Relaxed structures: Cd3SnSe4

In Cd3SnSe4, every Cd atom was replaced by Mg, Zn or Pb. Each began in the structure of Cd3SnSe4, and the atoms and the lattice relaxed within its symmetry.

Cd3SnSe4 (I-42m), relaxed in r2SCAN (VASP):
{"group": "I-42m", "cell": {"a": 6.303, "c": 12.521}, "sites": [["Cd", "2a", 0, 0, 0], ["Cd", "4d", 0, 0.5, 0.25], ["Se", "8i", 0.2343, 0.2343, 0.868], ["Sn", "2b", 0, 0, 0.5]]}

Pb3SnSe4 (I-42m), unstable to distortion according to a learned potential, relaxed in r2SCAN (VASP):
{"group": "I-42m", "cell": {"a": 7.707, "c": 8.631}, "sites": [["Pb", "2a", 0, 0, 0], ["Pb", "4d", 0, 0.5, 0.25], ["Se", "8i", 0.2443, 0.2443, 0.3913], ["Sn", "2b", 0, 0, 0.5]]}

Pb3SnSe4 (I-42m), unstable to distortion according to a learned potential, relaxed in PBEsol (VASP):
{"group": "I-42m", "cell": {"a": 7.673, "c": 8.061}, "sites": [["Pb", "2a", 0, 0, 0], ["Pb", "4d", 0, 0.5, 0.25], ["Se", "8i", 0.2438, 0.2438, 0.3988], ["Sn", "2b", 0, 0, 0.5]]}

Pb3SnSe4 (I-42m), held on the lattice of Cd3SnSe4, relaxed in r2SCAN (VASP):
{"group": "I-42m", "cell": {"a": 6.302, "c": 12.523}, "sites": [["Pb", "2a", 0, 0, 0], ["Pb", "4d", 0, 0.5, 0.25], ["Se", "8i", 0.2375, 0.2375, 0.3818], ["Sn", "2b", 0, 0, 0.5]]}

Pb3SnSe4 (I-42m), held on the lattice of Cd3SnSe4, relaxed in PBEsol (VASP):
{"group": "I-42m", "cell": {"a": 6.249, "c": 12.433}, "sites": [["Pb", "2a", 0, 0, 0], ["Pb", "4d", 0, 0.5, 0.25], ["Se", "8i", 0.2368, 0.2368, 0.3824], ["Sn", "2b", 0, 0, 0.5]]}
